Relaxed structures: Hf2Ti2CN3

One point defect at a time was put into Hf2Ti2CN3: C vacancy; N vacancy (next to 6 Ti). The perfect cell has 32 atoms. Its lattice was held, and the atoms relaxed.

A neutral C vacancy in Hf2Ti2CN3 (R-3m), 32-atom cell, relaxed in PBE (VASP):
{"group": "R-3m", "cell": {"a": 6.3, "c": 30.439}, "sites": [["C", "9e", 0, 0.5, 0], ["Hf", "6c", 0, 0, 0.3764], ["Hf", "18h", 0.0056, 0.5028, 0.3785], ["N", "3b", 0, 0, 0.5], ["N", "6c", 0, 0, 0.246], ["N", "9d", 0, 0.5, 0.5], ["N", "18h", 0.0003, 0.5001, 0.2452], ["Ti", "6c", 0, 0, 0.1291], ["Ti", "18h", 0.0054, 0.5027, 0.1277]]}

A neutral N vacancy (next to 6 Ti) in Hf2Ti2CN3 (R-3m), 32-atom cell, relaxed in PBE (VASP):
{"group": "R-3m", "cell": {"a": 6.3, "c": 30.439}, "sites": [["C", "3b", 0, 0, 0.5], ["C", "9d", 0, 0.5, 0.5], ["Hf", "6c", 0, 0, 0.1221], ["Hf", "18h", 0.0008, 0.5004, 0.1228], ["N", "6c", 0, 0, 0.2549], ["N", "9e", 0, 0.5, 0], ["N", "18h", 0.0021, 0.5011, 0.7451], ["Ti", "6c", 0, 0, 0.3712], ["Ti", "18h", 0.0159, 0.5079, 0.373]]}
